Relaxed structures: MnRuIrGe

Films of MnRuIrGe with (110) faces were cut to different thicknesses. Each has the bulk's composition, and bare surfaces. The in-plane lattice was held at the bulk's, and all atoms relaxed.

MnRuIrGe (F-43m), spin-polarized, relaxed in r2SCAN+rVV10:
{"group": "F-43m", "cell": {"a": 6.0}, "sites": [["Ge", "4b", 0, 0, 0.5], ["Ir", "4d", 0.25, 0.25, 0.75], ["Mn", "4a", 0, 0, 0], ["Ru", "4c", 0.25, 0.25, 0.25]]}

The (110) surface of MnRuIrGe (F-43m), 4.2 Å film, spin-polarized, relaxed in r2SCAN (doubtful):
8
Lattice="6.0186 0 0 0 4.2558 0 0 0 15.1151" pbc="T T F"
Mn 2.985 2.128 6.232
Ge 0.02 2.128 6.399
Ru 4.593 0 6.639
Ir 1.43 0 6.71
Ir 4.439 2.128 8.405
Ru 1.583 2.128 8.476
Ge 3.03 0 8.716
Mn 5.995 0 8.883

The (110) surface of MnRuIrGe (F-43m), 4.2 Å film, spin-polarized, relaxed in PBEsol:
8
Lattice="5.9825 0 0 0 4.2302 0 0 0 15.1151" pbc="T T F"
Ge 0.014 2.115 6.373
Mn 2.975 2.115 6.408
Ru 4.515 0 6.646
Ir 1.469 0 6.662
Ru 1.524 2.115 8.469
Ir 4.461 2.115 8.454
Ge 3.005 0 8.742
Mn 5.966 0 8.707

The (110) surface of MnRuIrGe (F-43m), 4.2 Å film, spin-polarized, relaxed in r2SCAN+rVV10 (doubtful):
8
Lattice="6.0004 0 0 0 4.2429 0 0 0 15.1151" pbc="T T F"
Mn 2.978 2.121 6.233
Ge 0.02 2.121 6.392
Ru 4.575 0 6.641
Ir 1.427 0 6.711
Ir 4.428 2.121 8.404
Ru 1.575 2.121 8.474
Ge 3.02 0 8.723
Mn 5.978 0 8.882

The (110) surface of MnRuIrGe (F-43m), 6.3 Å film, spin-polarized, relaxed in r2SCAN:
12
Lattice="6.0186 0 0 0 4.2558 0 0 0 17.2302" pbc="T T F"
Mn 3.008 2.128 6.323
Ge 0.018 2.128 6.448
Ir 1.471 0 6.644
Ru 4.562 0 6.628
Ge 3.014 0 8.615
Mn 5.983 0 8.615
Ru 1.49 2.128 8.615
Ir 4.498 2.128 8.615
Ir 1.471 0 10.587
Ru 4.562 0 10.602
Ge 0.018 2.128 10.782
Mn 3.008 2.128 10.907

The (110) surface of MnRuIrGe (F-43m), 6.3 Å film, spin-polarized, relaxed in PBEsol:
12
Lattice="5.9825 0 0 0 4.2302 0 0 0 17.2302" pbc="T T F"
Ge 0.016 2.115 6.403
Mn 2.991 2.115 6.42
Ru 4.51 0 6.649
Ir 1.474 0 6.656
Ge 2.997 0 8.615
Mn 5.951 0 8.615
Ru 1.471 2.115 8.615
Ir 4.504 2.115 8.615
Ir 1.474 0 10.574
Ru 4.51 0 10.582
Ge 0.016 2.115 10.827
Mn 2.991 2.115 10.81

The (110) surface of MnRuIrGe (F-43m), 6.3 Å film, spin-polarized, relaxed in r2SCAN+rVV10:
12
Lattice="6.0004 0 0 0 4.2429 0 0 0 17.2302" pbc="T T F"
Mn 3 2.121 6.327
Ge 0.018 2.121 6.445
Ir 1.468 0 6.646
Ru 4.546 0 6.63
Ge 3.005 0 8.615
Mn 5.966 0 8.615
Ru 1.484 2.121 8.615
Ir 4.486 2.121 8.615
Ir 1.468 0 10.584
Ru 4.546 0 10.6
Ge 0.018 2.121 10.785
Mn 3 2.121 10.903

The (110) surface of MnRuIrGe (F-43m), 8.5 Å film, spin-polarized, relaxed in r2SCAN:
16
Lattice="6.0186 0 0 0 4.2558 0 0 0 19.3454" pbc="T T F"
Mn 3.006 2.128 6.305
Ge 0.024 2.128 6.377
Ir 1.452 0 6.647
Ru 4.575 0 6.626
Ge 3.01 0 8.599
Mn 6 0 8.639
Ir 4.517 2.128 8.624
Ru 1.492 2.128 8.655
Ir 1.507 0 10.721
Ru 4.501 0 10.69
Ge 0 2.128 10.746
Mn 2.991 2.128 10.707
Ru 1.566 2.128 12.72
Ir 4.461 2.128 12.698
Ge 3.033 0 12.969
Mn 6.016 0 13.041

The (110) surface of MnRuIrGe (F-43m), 8.5 Å film, spin-polarized, relaxed in PBEsol:
16
Lattice="5.9825 0 0 0 4.2302 0 0 0 19.3454" pbc="T T F"
Ge 0.024 2.115 6.359
Mn 2.997 2.115 6.369
Ir 1.461 0 6.67
Ru 4.532 0 6.663
Ge 2.988 0 8.615
Mn 5.961 0 8.633
Ir 4.497 2.115 8.637
Ru 1.469 2.115 8.664
Ir 1.506 0 10.708
Ru 4.46 0 10.681
Mn 2.97 2.115 10.712
Ge 5.979 2.115 10.731
Ru 1.541 2.115 12.682
Ir 4.452 2.115 12.676
Mn 0.006 0 12.976
Ge 3.015 0 12.986

The (110) surface of MnRuIrGe (F-43m), 8.5 Å film, spin-polarized, relaxed in r2SCAN+rVV10:
16
Lattice="6.0004 0 0 0 4.2429 0 0 0 19.3454" pbc="T T F"
Mn 2.999 2.121 6.307
Ge 0.024 2.121 6.376
Ru 4.56 0 6.633
Ir 1.448 0 6.654
Ge 3 0 8.603
Mn 5.981 0 8.641
Ir 4.503 2.121 8.627
Ru 1.486 2.121 8.657
Ir 1.503 0 10.718
Ru 4.487 0 10.688
Ge 0 2.121 10.742
Mn 2.981 2.121 10.704
Ru 1.56 2.121 12.713
Ir 4.449 2.121 12.691
Ge 3.024 0 12.97
Mn 5.999 0 13.039
